Ca2LaScCu2Se6 (Pm)

This crystal was built from CaScCuSe3 (P21/m) by making a 1 + 1 superlattice of Sc and La (010) planes (on the ordered crystal's own axes).

Method
HSE06: hybrid DFT (VASP), gave the structure
r2SCAN: meta-GGA DFT (VASP), relaxed for itself
PET-OMat-S: machine-learned potential, relaxed for itself
LAK: meta-GGA DFT (VASP), at the HSE06 geometry

Computing times, on virtual CPUs of a shared Intel Xeon server
Method | k-points | One run
HSE06 (VASP) | 4×2×2 | 14 min on 16 CPUs
r2SCAN (VASP) | 7×3×3 | 8.7 min on 8 CPUs
LAK (VASP) | 7×3×3 | 18 min on 2 CPUs
r2SCANh (VASP) | 4×2×2 | 6.6 min on 16 CPUs
PET-OMat-S | n/a | under 1 s on 1 CPU
One run is the wall time to compute the 12-atom cell from scratch, at fixed geometry with those k-points, plus any analysis of its bands, orbitals and charges, which differs between methods. Semilocal runs correct the energies, forces and stresses of HSE06 (VASP) for a coarse k-mesh, and a single run's time leaves them out.

The HSE06 k-mesh is coarse, which can put its gap about 0.05 eV off.

Structure
Monoclinic, Pm (No. 6), with a = 8.333 Å, b = 4.005 Å, c = 8.896 Å, β = 102.2°
Ca 1b (0.818, 1/2, 0.756), 1a (0.182, 0, 0.235)
La 1b (0.335, 1/2, 0.831)
Sc 1a (0.680, 0, 0.176)
Cu 1b (0.910, 1/2, 0.416), 1a (0.072, 0, 0.577)
Se 1b (0.892, 1/2, 0.137), 1a (0.083, 0, 0.862), 1b (0.447, 1/2, 0.176), 1a (0.598, 0, 0.853), 1b (0.219, 1/2, 0.496), 1a (0.763, 0, 0.485)

Stability
At 0 K, PET-OMat-S finds no imaginary vibration in a supercell of 24 atoms.

Properties
Property | Method and value
Band gap (eV) | HSE06 gives 1.36, r2SCAN gives 0.72, LAK gives 0.85
Formation energy (eV/atom) | HSE06 gives −1.668, r2SCAN gives −1.680, PET-OMat-S gives −1.454
Volume per atom (Å³) | HSE06 gives 24.19, r2SCAN gives 24.18, PET-OMat-S gives 24.35
Bulk modulus (GPa) | PET-OMat-S gives 48

In HSE06 the valence edge is mainly Se p and Cu d.